Relaxed structures from a DFT study of Re on In's site in InP (F-43m)

They can include metastable forms and reference structures, such as a clean host or a free molecule. Learned potentials proposed many of the starting structures, and made any amorphous part.

A periodic cell (In26P27Re, charge +4), relaxed in r2SCAN+rVV10:
54
Lattice="-8.8286 0 8.8286 0 8.8286 8.8286 -8.8286 8.8286 0" pbc="T T T"
In -3.011 3.024 0.088
In -5.862 5.875 0.073
In -2.972 0.059 2.973
In -5.871 2.952 2.955
In -0.078 3.006 2.998
In -8.759 5.873 2.964
In -2.959 5.877 2.965
In -5.84 8.774 2.989
P -4.408 4.39 4.42
P -7.359 7.362 4.437
P -10.273 10.261 4.434
In -8.744 3.023 5.816
In -3.009 8.77 5.821
In -5.854 0.059 5.853
In -2.95 2.945 5.88
In -11.761 5.913 5.898
In -5.867 5.876 5.865
In -0.069 5.872 5.86
In -8.816 8.817 5.929
In -5.918 11.776 5.911
P -7.37 4.438 7.373
P -10.297 7.352 7.361
P -4.436 7.365 7.362
P -13.221 10.26 7.383
P -7.357 10.293 7.36
P -10.28 13.208 7.377
In -5.835 3.002 8.748
In -8.825 5.929 8.831
In -2.971 5.869 8.757
In -11.728 8.817 8.842
In -5.926 8.821 8.819
In -8.825 11.73 8.832
Re -8.825 17.633 8.834
P -16.361 10.138 10.12
P -10.163 16.315 10.153
P -10.281 4.439 10.288
P -13.217 7.362 10.301
P -7.354 7.355 10.302
P -10.297 10.293 10.301
P -4.432 10.265 10.28
P -13.24 13.249 10.313
P -7.367 13.207 10.289
In -8.836 8.822 11.73
In -11.748 11.775 11.739
In -5.895 5.905 11.759
P -10.293 7.368 13.223
P -7.376 10.267 13.225
P -13.248 10.368 13.239
P -16.168 13.253 13.248
P -10.328 13.255 13.233
P -13.242 16.175 13.241
P -13.253 13.255 16.162
P -16.324 16.319 16.333
P -10.108 10.127 16.384

A periodic cell (In26P27Re, charge +2, atomic moments summing to 1.6 μB), relaxed in r2SCAN+rVV10:
54
Lattice="-8.8286 0 8.8286 0 8.8286 8.8286 -8.8286 8.8286 0" pbc="T T T"
In -5.877 5.883 0.045
In -2.954 2.963 0.056
In -5.881 2.955 2.948
In -5.879 8.799 2.95
In -2.951 0.048 2.953
In -0.052 2.962 2.953
In -8.786 5.883 2.952
In -2.954 5.887 2.955
P -4.412 4.406 4.416
P -7.36 7.364 4.428
P -10.289 10.287 4.431
In -5.876 0.048 5.876
In -8.776 2.962 5.874
In -2.947 2.954 5.88
In -11.763 5.898 5.895
In -5.875 5.887 5.873
In -0.044 5.885 5.876
In -8.824 8.827 5.909
In -2.953 8.797 5.876
In -5.899 11.77 5.899
P -7.362 4.435 7.363
P -10.299 7.358 7.359
P -4.428 7.363 7.361
P -13.226 10.287 7.366
P -7.356 10.296 7.36
P -10.289 13.225 7.367
In -5.878 2.961 8.773
In -8.829 5.915 8.829
In -2.952 5.883 8.782
In -11.75 8.828 8.833
In -5.906 8.828 8.826
In -8.828 11.75 8.829
Re -8.825 17.624 8.832
P -16.336 10.167 10.146
P -10.186 16.306 10.182
P -10.293 4.435 10.296
P -13.228 7.364 10.298
P -7.356 7.357 10.3
P -10.298 10.297 10.3
P -4.429 10.288 10.294
P -13.244 13.24 10.305
P -7.365 13.225 10.293
In -8.831 8.829 11.749
In -5.893 5.897 11.762
In -11.76 11.77 11.757
P -10.296 7.365 13.23
P -13.243 10.327 13.243
P -7.364 10.288 13.228
P -16.177 13.241 13.243
P -10.309 13.24 13.244
P -13.241 16.179 13.244
P -13.24 13.24 16.179
P -10.143 10.158 16.347
P -16.3 16.306 16.303

A periodic cell (In26P27Re), relaxed in r2SCAN+rVV10:
54
Lattice="-8.8286 0 8.8286 0 8.8286 8.8286 -8.8286 8.8286 0" pbc="T T T"
In -2.921 2.922 0.013
In -5.905 5.909 0.007
In -2.916 0.003 2.916
In -0.008 2.922 2.92
In -5.881 2.954 2.948
In -8.822 5.908 2.923
In -5.903 8.827 2.925
P -4.413 4.42 4.415
P -7.356 7.359 4.419
P -10.301 10.298 4.419
In -5.911 0.003 5.912
In -8.819 2.923 5.909
In -2.946 2.954 5.88
In -11.773 5.888 5.885
In -5.884 5.89 5.883
In -0.005 5.911 5.908
In -8.831 8.833 5.887
In -2.927 8.827 5.905
In -5.891 11.776 5.891
P -7.356 4.419 7.358
P -10.299 7.355 7.357
P -4.42 7.359 7.359
P -13.236 10.298 7.355
P -7.358 10.298 7.359
P -10.299 13.238 7.358
In -5.908 2.921 8.817
In -8.828 5.892 8.829
In -2.92 5.912 8.822
In -11.769 8.834 8.826
In -5.888 8.834 8.831
In -8.829 11.775 8.828
Re -8.827 17.64 8.83
P -16.318 10.164 10.166
P -10.164 16.309 10.167
P -10.299 4.42 10.302
P -13.235 7.359 10.3
P -7.357 7.356 10.302
P -10.298 10.298 10.3
P -4.419 10.298 10.305
P -13.243 13.239 10.292
P -7.356 13.237 10.301
In -11.772 5.891 11.774
In -5.884 5.888 11.771
In -8.826 8.834 11.771
In -11.768 11.776 11.765
P -10.299 7.36 13.241
P -13.243 10.313 13.244
P -7.353 10.298 13.241
P -16.191 13.239 13.243
P -10.296 13.238 13.244
P -13.242 16.196 13.243
P -13.241 13.238 16.192
P -10.167 10.167 16.319
P -16.317 16.31 16.322

A periodic cell (In26P27Re, atomic moments summing to 1.5 μB), relaxed in r2SCAN+rVV10:
54
Lattice="-8.8286 0 8.8286 0 8.8286 8.8286 -8.8286 8.8286 0" pbc="T T T"
In -5.918 5.918 0.009
In -5.883 2.946 2.948
In -0.005 2.927 2.934
In -8.821 5.922 2.925
In -2.942 5.875 2.934
In -11.724 8.819 2.905
In -5.873 8.818 2.965
P -4.412 4.41 4.416
P -7.351 7.351 4.432
P -10.292 10.293 4.421
In -2.942 2.948 5.882
In -11.78 5.896 5.886
In -5.885 5.874 5.896
In -8.821 8.833 5.896
In -2.954 8.821 5.867
P -7.366 4.399 7.366
P -10.3 7.358 7.359
P -4.417 7.354 7.356
P -13.243 10.293 7.357
P -7.351 10.302 7.364
P -10.294 13.239 7.354
Re -8.83 0.068 8.825
In -8.829 5.894 8.827
In -2.905 5.922 8.821
In -11.773 8.832 8.831
In -5.883 8.832 8.829
In -14.735 11.742 8.83
In -2.931 11.747 8.823
In -8.826 11.779 8.831
P -10.133 16.324 10.138
P -16.269 10.115 10.227
P -10.292 4.4 10.29
P -13.237 7.354 10.304
P -7.356 7.356 10.299
P -10.302 10.303 10.297
P -4.41 10.293 10.304
P -13.241 13.247 10.288
P -7.357 13.24 10.309
In -5.878 5.894 11.771
In -8.833 8.834 11.762
In -11.773 11.78 11.766
P -10.303 7.354 13.228
P -13.241 10.32 13.244
P -7.362 10.294 13.24
P -16.182 13.249 13.244
P -10.307 13.252 13.24
P -13.243 16.209 13.243
In -8.837 5.924 14.734
In -14.712 11.779 14.719
In -8.829 11.761 14.714
In -5.933 8.82 14.753
P -13.244 13.25 16.193
P -10.22 10.137 16.256
P -16.343 16.321 16.358

A periodic cell (In26P27Re, charge -2), relaxed in r2SCAN+rVV10:
54
Lattice="-8.8286 0 8.8286 0 8.8286 8.8286 -8.8286 8.8286 0" pbc="T T T"
In -8.846 5.971 2.889
P -4.404 4.408 4.409
P -7.331 7.356 4.42
P -10.296 10.296 4.403
In -5.887 5.87 5.898
In -8.813 8.841 5.873
In -11.761 11.77 5.885
P -4.404 7.356 7.343
P -13.244 10.291 7.346
P -10.3 13.264 7.341
P -7.356 4.371 7.357
P -10.288 7.359 7.356
P -7.348 10.322 7.351
Re -8.846 0.162 8.796
In -8.822 5.864 8.818
In -14.765 5.971 8.802
In -11.773 8.838 8.831
In -5.871 8.842 8.812
In -8.818 11.819 8.824
In -14.74 11.706 8.869
In -11.692 14.806 8.858
P -10.037 16.379 10.074
P -16.257 10.086 10.222
P -10.281 4.369 10.285
P -13.23 7.357 10.314
P -7.353 7.357 10.283
P -10.292 10.319 10.292
P -4.392 10.293 10.294
P -13.236 13.264 10.263
P -7.336 13.263 10.313
In -11.746 5.867 11.748
In -17.599 11.71 11.739
In -11.678 17.603 11.683
In -8.829 8.839 11.766
In -14.693 8.86 11.785
In -11.773 11.81 11.766
In -5.876 11.765 11.76
In -14.694 14.72 11.77
P -10.297 7.35 13.23
P -13.231 10.336 13.239
P -7.345 10.292 13.24
P -16.195 13.266 13.235
P -10.287 13.273 13.227
P -13.239 16.233 13.232
In -11.78 8.841 14.68
In -8.864 11.737 14.706
In -14.699 11.81 14.7
In -11.778 14.728 14.694
In -17.612 14.802 14.772
In -14.793 17.6 14.788
P -10.251 10.154 16.204
P -13.243 13.277 16.192
P -16.404 16.377 16.428
In -11.752 11.734 17.598

A periodic cell (In26P27Re, charge -2, atomic moments summing to 1.3 μB), relaxed in r2SCAN+rVV10:
54
Lattice="-8.8286 0 8.8286 0 8.8286 8.8286 -8.8286 8.8286 0" pbc="T T T"
P -4.414 4.411 4.415
P -7.359 7.343 4.401
P -10.293 10.303 4.397
In -5.89 5.893 5.893
In -8.826 8.83 5.868
In -11.778 11.757 5.883
P -7.356 4.401 7.359
P -4.394 7.346 7.359
P -10.301 7.357 7.357
P -13.264 10.301 7.365
P -7.35 10.295 7.353
P -10.308 13.228 7.35
Re -8.827 0.048 8.829
In -8.828 5.878 8.829
In -11.792 8.829 8.832
In -5.864 8.83 8.825
In -8.829 11.779 8.829
In -14.753 11.747 8.88
In -11.708 14.748 8.863
P -10.095 16.305 10.109
P -16.303 10.173 10.193
P -10.297 4.401 10.301
P -13.26 7.346 10.3
P -7.354 7.36 10.302
P -10.306 10.295 10.306
P -4.39 10.299 10.296
P -7.349 13.228 10.307
P -13.24 13.254 10.298
In -14.752 8.863 11.739
In -17.606 11.751 11.741
In -8.862 14.742 11.716
In -11.687 17.611 11.693
In -11.766 5.893 11.765
In -8.832 8.83 11.791
In -11.787 11.782 11.783
In -5.88 11.757 11.773
In -14.696 14.722 11.785
P -13.243 10.296 13.242
P -16.179 13.255 13.246
P -10.307 13.253 13.24
P -13.243 16.241 13.243
P -10.297 7.343 13.259
P -7.361 10.302 13.262
In -11.735 8.867 14.745
In -14.7 11.781 14.702
In -8.877 11.752 14.746
In -11.79 14.721 14.698
In -17.623 14.743 14.772
In -14.796 17.612 14.794
P -13.245 13.252 16.186
P -10.182 10.176 16.295
P -16.385 16.305 16.381
In -11.732 11.748 17.607
In -14.774 14.747 17.622

A periodic cell (In26P27Re, charge -4), relaxed in r2SCAN+rVV10:
54
Lattice="-8.8286 0 8.8286 0 8.8286 8.8286 -8.8286 8.8286 0" pbc="T T T"
In -5.925 8.824 2.917
P -4.421 4.413 4.407
P -7.385 7.303 4.392
P -10.298 10.307 4.403
In -5.91 5.88 5.911
In -8.826 8.816 5.853
In -11.772 11.774 5.895
P -7.352 10.291 7.342
P -10.306 13.258 7.349
P -7.361 4.356 7.369
P -10.306 7.34 7.354
P -4.388 7.317 7.368
P -13.265 10.304 7.362
Re -8.851 0.271 8.809
In -8.827 5.851 8.828
In -11.81 8.815 8.833
In -5.854 8.822 8.81
In -8.837 11.79 8.819
In -14.75 11.72 8.925
In -11.64 14.795 8.931
P -10.029 16.474 10.037
P -16.263 10.156 10.24
P -10.29 4.356 10.291
P -13.275 7.307 10.275
P -7.354 7.351 10.297
P -10.316 10.29 10.303
P -4.403 10.313 10.285
P -13.235 13.266 10.289
P -7.371 13.264 10.288
In -8.953 14.785 11.645
In -11.751 5.88 11.74
In -17.572 11.724 11.745
In -5.908 11.782 11.744
In -11.679 17.614 11.672
In -8.843 8.821 11.795
In -11.81 11.78 11.788
In -14.69 14.703 11.788
P -13.262 10.28 13.222
P -7.369 10.312 13.246
P -16.186 13.263 13.242
P -10.32 13.255 13.226
P -13.248 16.258 13.236
P -10.285 7.312 13.259
In -11.763 8.845 14.708
In -8.911 11.747 14.733
In -14.696 11.78 14.674
In -11.803 14.705 14.684
In -17.551 14.786 14.832
In -14.821 17.609 14.803
P -10.264 10.197 16.214
P -13.266 13.261 16.171
P -16.468 16.473 16.444
In -14.853 14.794 17.533
In -11.749 11.749 17.565

A periodic cell (In26P27Re, charge -3, atomic moments summing to 0.6 μB), relaxed in r2SCAN+rVV10:
54
Lattice="-8.8286 0 8.8286 0 8.8286 8.8286 -8.8286 8.8286 0" pbc="T T T"
P -4.403 4.409 4.408
P -7.346 7.338 4.402
P -10.288 10.301 4.394
In -5.891 5.878 5.901
In -8.81 8.834 5.861
In -11.76 11.764 5.886
P -7.341 10.313 7.346
P -10.3 13.258 7.34
P -7.353 4.37 7.359
P -4.388 7.341 7.352
P -10.29 7.356 7.352
P -13.255 10.298 7.353
Re -8.84 0.187 8.803
In -8.822 5.861 8.821
In -11.785 8.831 8.831
In -5.855 8.836 8.81
In -8.821 11.81 8.822
In -14.743 11.719 8.898
In -11.669 14.794 8.886
P -10.026 16.392 10.053
P -16.264 10.13 10.219
P -10.28 4.367 10.29
P -13.246 7.341 10.298
P -7.349 7.359 10.288
P -10.299 10.311 10.297
P -4.383 10.3 10.289
P -13.231 13.268 10.276
P -7.339 13.257 10.304
In -11.744 5.878 11.745
In -17.571 11.723 11.738
In -8.881 14.788 11.689
In -11.66 17.596 11.669
In -8.832 8.833 11.78
In -14.721 8.862 11.758
In -11.787 11.8 11.777
In -5.88 11.764 11.758
In -14.685 14.72 11.777
P -10.288 7.336 13.247
P -13.235 10.309 13.233
P -7.353 10.3 13.249
P -16.178 13.269 13.238
P -10.298 13.27 13.225
P -13.237 16.254 13.233
In -11.755 8.856 14.704
In -8.888 11.745 14.721
In -14.687 11.8 14.687
In -11.787 14.722 14.685
In -17.581 14.788 14.791
In -14.808 17.595 14.803
P -10.236 10.179 16.224
P -13.245 13.273 16.181
P -16.43 16.391 16.435
In -11.74 11.743 17.579
In -14.792 14.793 17.59

A periodic cell (In26P27Re, charge -1, atomic moments summing to 0.6 μB), relaxed in r2SCAN+rVV10:
54
Lattice="-8.8286 0 8.8286 0 8.8286 8.8286 -8.8286 8.8286 0" pbc="T T T"
In -5.878 2.945 2.947
In -8.835 5.934 2.912
P -4.408 4.418 4.418
P -7.346 7.357 4.424
P -10.297 10.299 4.419
In -2.94 2.95 5.888
In -5.886 5.884 5.898
In -8.823 8.835 5.886
P -7.355 4.396 7.365
P -10.295 7.354 7.361
P -4.409 7.357 7.358
P -13.238 10.298 7.358
P -7.352 10.305 7.361
P -10.297 13.25 7.356
Re -8.829 0.066 8.828
In -14.749 5.936 8.822
In -8.825 5.88 8.83
In -11.771 8.835 8.833
In -5.878 8.834 8.829
In -8.824 11.792 8.832
In -11.718 14.772 8.848
In -14.735 11.733 8.853
P -10.105 16.337 10.137
P -16.275 10.132 10.213
P -10.29 4.395 10.3
P -13.234 7.358 10.31
P -7.353 7.354 10.301
P -10.295 10.305 10.303
P -4.406 10.294 10.307
P -7.346 13.246 10.311
P -13.234 13.253 10.289
In -11.71 17.633 11.723
In -11.758 5.884 11.766
In -14.711 8.842 11.776
In -8.826 8.834 11.776
In -17.631 11.734 11.752
In -11.77 11.788 11.775
In -14.701 14.719 11.78
P -10.297 7.356 13.244
P -13.235 10.32 13.248
P -7.349 10.295 13.246
P -16.19 13.252 13.249
P -10.291 13.252 13.243
P -13.238 16.216 13.246
In -11.763 8.842 14.718
In -8.842 11.741 14.731
In -14.708 11.788 14.716
In -11.776 14.718 14.709
In -17.635 14.771 14.761
In -14.763 17.634 14.771
P -13.241 13.253 16.199
P -10.206 10.158 16.27
P -16.351 16.338 16.374
In -11.749 11.738 17.64

A periodic cell (In26P27Re, charge +1, atomic moments summing to 0.8 μB), relaxed in r2SCAN+rVV10:
54
Lattice="-8.8286 0 8.8286 0 8.8286 8.8286 -8.8286 8.8286 0" pbc="T T T"
In -2.922 2.935 0.03
In -5.893 5.891 0.024
In -2.928 0.024 2.934
In -0.035 2.951 2.945
In -8.801 5.898 2.938
In -2.952 5.889 2.946
In -5.897 8.813 2.938
In -5.885 2.954 2.952
P -4.412 4.414 4.415
P -7.358 7.361 4.428
P -10.291 10.294 4.427
In -5.902 0.023 5.897
In -8.794 2.952 5.883
In -2.943 2.955 5.878
In -11.773 5.896 5.892
In -5.878 5.887 5.882
In -0.029 5.897 5.889
In -8.825 8.832 5.902
In -2.931 8.811 5.891
In -5.887 11.771 5.898
P -7.362 4.428 7.361
P -10.302 7.359 7.358
P -4.42 7.36 7.359
P -13.236 10.297 7.357
P -7.352 10.297 7.362
P -10.292 13.231 7.362
In -5.906 2.934 8.801
In -8.828 5.909 8.827
In -2.934 5.894 8.805
In -11.766 8.834 8.826
In -5.889 8.833 8.831
In -8.827 11.761 8.829
Re -8.825 17.631 8.831
P -16.328 10.157 10.165
P -10.188 16.308 10.168
P -10.293 4.429 10.297
P -13.236 7.362 10.299
P -7.353 7.359 10.3
P -10.302 10.298 10.297
P -4.419 10.298 10.303
P -13.249 13.237 10.293
P -7.362 13.23 10.299
In -5.884 5.896 11.765
In -8.83 8.832 11.755
In -11.771 11.771 11.758
P -10.297 7.361 13.23
P -13.241 10.314 13.244
P -7.364 10.293 13.233
P -16.176 13.242 13.247
P -10.31 13.243 13.239
P -13.242 16.193 13.245
P -13.234 13.236 16.191
P -10.156 10.154 16.327
P -16.299 16.303 16.32

A periodic cell (In26P27Re, charge +1, atomic moments summing to 2.3 μB), relaxed in r2SCAN+rVV10:
54
Lattice="-8.8286 0 8.8286 0 8.8286 8.8286 -8.8286 8.8286 0" pbc="T T T"
In -2.943 2.934 0.011
In -5.89 5.912 0.032
In -2.93 0.037 2.93
In -5.883 2.949 2.944
In -0.015 2.931 2.941
In -8.802 5.912 2.943
In -2.941 5.866 2.941
In -5.854 8.809 2.978
P -4.412 4.401 4.417
P -7.348 7.356 4.436
P -10.286 10.287 4.431
In -5.901 0.037 5.896
In -2.944 2.95 5.886
In -11.768 5.896 5.89
In -5.886 5.866 5.888
In -0.026 5.918 5.891
In -8.818 8.826 5.906
In -2.974 8.815 5.852
In -5.892 11.783 5.894
P -4.429 7.359 7.348
P -7.37 4.398 7.366
P -10.297 7.354 7.362
P -13.229 10.286 7.371
P -7.356 10.307 7.36
P -10.293 13.242 7.361
Re -8.83 0.041 8.828
In -5.893 2.929 8.811
In -8.829 5.893 8.828
In -2.935 5.917 8.798
In -11.753 8.826 8.839
In -5.902 8.826 8.819
In -8.827 11.772 8.83
P -16.268 10.114 10.219
P -10.153 16.317 10.168
P -10.288 4.398 10.289
P -13.223 7.357 10.311
P -7.359 7.354 10.296
P -10.297 10.307 10.3
P -4.425 10.289 10.288
P -13.243 13.248 10.295
P -7.36 13.239 10.3
In -5.889 5.896 11.766
In -8.837 8.826 11.753
In -11.765 11.783 11.761
P -10.307 7.359 13.227
P -13.243 10.335 13.242
P -7.369 10.29 13.229
P -16.185 13.249 13.244
P -10.305 13.251 13.241
P -13.242 16.193 13.243
In -8.82 11.764 14.708
P -13.244 13.251 16.187
P -10.215 10.13 16.267
P -16.318 16.318 16.334

A periodic cell (In26P27Re, charge +3, atomic moments summing to 0.9 μB), relaxed in r2SCAN+rVV10:
54
Lattice="-8.8286 0 8.8286 0 8.8286 8.8286 -8.8286 8.8286 0" pbc="T T T"
In -5.88 5.879 0.049
In -2.971 2.995 0.066
In -8.774 5.884 2.949
In -2.951 0.044 2.954
In -5.881 2.958 2.955
In -0.067 2.992 2.978
In -2.963 5.885 2.954
In -5.87 8.788 2.968
P -4.409 4.401 4.418
P -7.359 7.356 4.436
P -10.28 10.273 4.431
In -8.758 3.006 5.839
In -5.877 0.044 5.875
In -2.94 2.955 5.878
In -11.768 5.91 5.892
In -5.865 5.883 5.874
In -0.055 5.879 5.873
In -8.819 8.824 5.918
In -2.964 8.783 5.856
In -5.901 11.767 5.904
P -7.367 4.443 7.368
P -10.303 7.358 7.36
P -4.424 7.362 7.366
P -13.232 10.279 7.37
P -7.354 10.292 7.362
P -10.286 13.215 7.37
In -5.864 2.984 8.765
In -8.827 5.929 8.83
In -2.951 5.876 8.778
In -11.75 8.83 8.834
In -5.905 8.83 8.826
In -8.826 11.745 8.831
Re -8.825 17.627 8.832
P -16.335 10.127 10.134
P -10.191 16.315 10.17
P -10.287 4.444 10.292
P -13.233 7.363 10.293
P -7.35 7.359 10.301
P -10.3 10.293 10.299
P -4.421 10.282 10.291
P -13.244 13.242 10.31
P -7.363 13.214 10.294
In -8.834 8.826 11.741
In -11.76 11.767 11.749
In -5.891 5.903 11.765
P -10.294 7.358 13.222
P -13.243 10.332 13.243
P -7.372 10.278 13.23
P -16.168 13.244 13.248
P -10.324 13.249 13.234
P -13.244 16.186 13.243
P -13.243 13.245 16.17
P -16.301 16.314 16.313
P -10.144 10.116 16.364

A periodic cell (In63P64Re, charge -1, atomic moments summing to 0.6 μB), relaxed in r2SCAN+rVV10:
128
Lattice="-11.7714 0 11.7714 0 11.7714 11.7714 -11.7714 11.7714 0" pbc="T T T"
In -2.932 5.865 2.933
In -11.785 8.889 2.897
In -11.751 14.652 2.905
P -4.414 4.41 4.416
P -7.357 7.354 4.415
P -10.292 10.299 4.412
P -13.242 13.233 4.411
In -5.886 5.886 5.886
In -14.712 8.832 5.879
In -8.833 8.83 5.884
In -11.764 11.771 5.875
In -14.707 14.707 5.876
P -7.356 4.41 7.357
P -10.296 7.346 7.361
P -4.413 7.354 7.358
P -13.238 10.301 7.357
P -7.351 10.293 7.357
P -16.186 13.244 7.358
P -10.299 13.243 7.358
P -13.247 16.187 7.356
In -8.838 5.865 8.84
In -17.665 8.832 8.832
In -11.772 8.823 8.826
In -5.878 8.831 8.836
In -14.716 11.771 8.828
In -8.823 11.773 8.824
In -17.668 14.707 8.836
In -11.77 14.721 8.827
In -14.705 17.671 8.838
P -10.304 4.384 10.304
P -13.24 7.348 10.304
P -7.358 7.348 10.297
P -16.187 10.301 10.306
P -10.298 10.297 10.298
P -4.404 10.301 10.296
P -19.135 13.233 10.301
P -13.243 13.245 10.3
P -7.356 13.243 10.301
P -16.187 16.186 10.296
P -10.303 16.192 10.305
P -13.24 19.146 10.301
Re -11.781 0.072 11.762
In -11.772 5.862 11.77
In -14.717 8.823 11.771
In -8.827 8.823 11.772
In -20.65 8.89 11.759
In -17.67 11.771 11.779
In -11.771 11.772 11.772
In -5.873 11.772 11.765
In -20.642 14.651 11.792
In -14.716 14.721 11.773
In -8.826 14.722 11.771
In -2.909 14.662 11.752
In -17.655 17.659 11.779
In -11.77 17.683 11.773
In -14.654 20.669 11.79
P -22.17 13.068 13.149
P -13.056 22.235 13.077
P -13.237 4.385 13.24
P -16.182 7.347 13.247
P -10.304 7.347 13.239
P -13.245 10.297 13.245
P -7.355 10.301 13.238
P -16.186 13.243 13.243
P -10.299 13.245 13.244
P -4.404 13.232 13.243
P -19.148 16.164 13.232
P -13.239 16.192 13.24
P -7.352 16.184 13.249
P -10.297 19.145 13.247
P -16.163 19.153 13.228
P -19.133 10.3 13.253
In -17.66 8.83 14.709
In -11.771 8.823 14.716
In -5.876 8.833 14.711
In -20.609 11.787 14.709
In -14.72 11.773 14.719
In -8.826 11.771 14.716
In -17.659 14.72 14.717
In -11.772 14.722 14.717
In -5.873 14.705 14.707
In -20.599 17.651 14.714
In -14.71 17.672 14.711
In -8.835 17.667 14.707
In -14.65 23.519 14.655
P -13.246 7.348 16.184
P -16.187 10.293 16.19
P -10.304 10.3 16.187
P -13.243 13.243 16.186
P -7.355 13.244 16.187
P -19.126 13.251 16.189
P -22.081 16.165 16.167
P -16.181 16.195 16.181
P -10.294 16.185 16.191
P -19.128 19.133 16.184
P -13.232 19.15 16.169
P -16.163 22.086 16.165
In -14.708 8.83 17.662
In -8.831 8.833 17.665
In -17.656 11.781 17.658
In -11.777 11.772 17.668
In -20.598 14.72 17.656
In -14.716 14.72 17.659
In -8.835 14.706 17.668
In -23.535 17.659 17.659
In -17.657 17.661 17.657
In -11.779 17.659 17.656
In -17.657 23.538 17.658
P -13.246 10.3 19.134
P -10.299 13.233 19.135
P -16.186 13.251 19.129
P -19.133 16.195 19.134
P -13.236 16.169 19.145
P -16.186 19.133 19.131
P -22.084 19.153 19.15
P -19.15 22.086 19.151
In -14.705 11.787 20.605
In -17.655 14.72 20.598
In -11.791 14.662 20.629
In -20.603 17.672 20.605
In -14.716 17.652 20.599
In -23.523 20.668 20.656
In -20.662 23.519 20.662
P -16.169 16.168 22.08
P -19.147 19.151 22.085
P -13.158 13.097 22.153
P -22.241 22.235 22.255
In -17.659 17.659 23.535

A periodic cell (In63P64Re, charge +2, atomic moments summing to 1.6 μB), relaxed in r2SCAN+rVV10:
128
Lattice="-11.7714 0 11.7714 0 11.7714 11.7714 -11.7714 11.7714 0" pbc="T T T"
In -2.945 2.947 0.044
In -5.886 5.887 0.003
In -8.83 8.831 0.038
In -2.942 0.039 2.941
In -0.043 2.947 2.944
In -11.734 8.83 2.942
In -8.826 11.733 2.946
In -5.896 2.953 2.951
In -8.821 5.878 2.951
In -2.954 5.898 2.954
In -5.878 8.823 2.952
P -4.415 4.414 4.414
P -7.358 7.357 4.414
P -10.307 10.307 4.427
P -13.238 13.237 4.426
In -5.886 0.004 5.885
In -8.821 2.953 5.876
In -2.951 2.953 5.895
In -11.769 5.887 5.886
In -5.886 5.886 5.886
In -0.003 5.887 5.885
In -14.711 8.834 5.892
In -8.819 8.822 5.893
In -2.953 8.822 5.877
In -11.771 11.774 5.912
In -5.886 11.771 5.885
In -8.833 14.714 5.894
P -7.357 4.414 7.357
P -10.307 7.361 7.357
P -4.414 7.357 7.357
P -13.245 10.3 7.363
P -7.359 10.31 7.358
P -16.185 13.237 7.358
P -10.299 13.247 7.363
P -13.236 16.185 7.358
In -8.83 0.039 8.829
In -11.728 2.948 8.825
In -5.876 2.952 8.82
In -14.711 5.895 8.833
In -8.819 5.898 8.817
In -2.951 5.878 8.82
In -17.651 8.834 8.832
In -11.77 8.837 8.833
In -5.895 8.822 8.818
In -0.038 8.83 8.829
In -2.947 11.731 8.825
In -14.71 11.775 8.833
In -8.835 11.773 8.834
In -11.774 14.711 8.834
In -5.894 14.714 8.833
In -8.833 17.653 8.832
P -10.306 4.432 10.305
P -13.245 7.367 10.298
P -7.359 7.361 10.306
P -16.18 10.3 10.298
P -10.302 10.303 10.302
P -4.429 10.306 10.306
P -19.117 13.238 10.305
P -13.241 13.242 10.302
P -7.364 13.247 10.299
P -16.185 16.186 10.307
P -10.299 16.181 10.298
P -13.238 19.118 10.305
In -8.828 2.946 11.728
In -2.943 8.831 11.733
Re -11.773 0.007 11.77
In -11.772 5.917 11.771
In -5.887 5.887 11.768
In -14.71 8.836 11.773
In -8.834 8.836 11.77
In -17.631 11.774 11.771
In -11.772 11.773 11.771
In -5.913 11.774 11.771
In -14.709 14.711 11.769
In -8.835 14.711 11.773
In -11.772 17.633 11.771
P -22.211 13.104 13.104
P -13.104 22.211 13.103
P -13.238 4.432 13.238
P -16.185 7.361 13.236
P -10.299 7.367 13.244
P -19.115 10.307 13.236
P -13.242 10.303 13.241
P -7.364 10.3 13.245
P -16.18 13.247 13.244
P -10.302 13.242 13.241
P -4.428 13.237 13.238
P -19.149 16.169 13.246
P -13.245 16.181 13.244
P -7.359 16.185 13.235
P -16.169 19.148 13.245
P -10.306 19.117 13.237
In -8.833 5.895 14.71
In -11.773 8.837 14.71
In -5.893 8.834 14.71
In -14.709 11.773 14.708
In -8.834 11.775 14.709
In -17.65 14.714 14.709
In -11.77 14.711 14.708
In -14.711 17.653 14.71
P -13.236 7.361 16.185
P -16.184 10.31 16.184
P -10.298 10.301 16.179
P -13.245 13.247 16.179
P -7.359 13.237 16.185
P -19.146 13.251 16.168
P -22.068 16.169 16.166
P -16.188 16.191 16.186
P -10.308 16.185 16.185
P -19.129 19.13 16.185
P -13.247 19.148 16.168
P -16.167 22.069 16.167
In -8.833 8.834 17.65
In -11.772 11.774 17.63
In -14.711 14.714 17.648
In -17.658 17.662 17.657
P -13.237 10.307 19.115
P -10.305 13.237 19.116
P -16.169 13.251 19.146
P -19.127 16.19 19.127
P -13.248 16.169 19.148
P -22.068 19.148 19.145
P -16.186 19.13 19.128
P -19.147 22.069 19.146
P -16.166 16.168 22.068
P -19.146 19.148 22.068
P -13.104 13.104 22.209
P -22.212 22.211 22.211
